Relaxed structures: Co2SiO4

Biaxial strain was applied to Co2SiO4 in the (001) plane. Positive strain is tensile. Indices refer to the conventional cell of the ordered crystal (Fd-3m). The atoms and the rest of the lattice relaxed, so that the only stress is the imposed one.

Co2SiO4 (Fd-3m), -3% biaxial strain in the (001) plane, spin-polarized, relaxed in PBE (Quantum ESPRESSO) (doubtful):
{"group": "I4_1/amd", "origin": 2, "cell": {"a": 5.6, "c": 8.401}, "sites": [["Co", "8d", 0, 0, 0.5], ["O", "16h", 0, 0.0159, 0.7559], ["Si", "4a", 0, 0.25, 0.875]]}

Co2SiO4 (Fd-3m), -1.5% biaxial strain in the (001) plane, spin-polarized, relaxed in PBE (Quantum ESPRESSO) (doubtful):
{"group": "I4_1/amd", "origin": 2, "cell": {"a": 5.686, "c": 8.281}, "sites": [["Co", "8d", 0, 0, 0.5], ["O", "16h", 0, 0.0153, 0.7568], ["Si", "4a", 0, 0.25, 0.875]]}

Co2SiO4 (Fd-3m), +1.5% biaxial strain in the (001) plane, spin-polarized, relaxed in PBE (Quantum ESPRESSO) (doubtful):
{"group": "I4_1/amd", "origin": 2, "cell": {"a": 5.86, "c": 8.053}, "sites": [["Co", "8d", 0, 0, 0.5], ["O", "16h", 0, 0.0151, 0.7581], ["Si", "4a", 0, 0.25, 0.875]]}

Co2SiO4 (Fd-3m), +3% biaxial strain in the (001) plane, spin-polarized, relaxed in PBE (Quantum ESPRESSO) (doubtful):
{"group": "I4_1/amd", "origin": 2, "cell": {"a": 5.946, "c": 7.945}, "sites": [["Co", "8d", 0, 0, 0.5], ["O", "16h", 0, 0.0157, 0.7586], ["Si", "4a", 0, 0.25, 0.875]]}

Co2SiO4 (Fd-3m), +3% biaxial strain in the (001) plane, other dimensions held, spin-polarized, relaxed in PBE (Quantum ESPRESSO) (doubtful):
{"group": "I4_1/amd", "origin": 2, "cell": {"a": 5.946, "c": 8.164}, "sites": [["Co", "8d", 0, 0, 0.5], ["O", "16h", 0, 0.0171, 0.758], ["Si", "4a", 0, 0.25, 0.875]]}
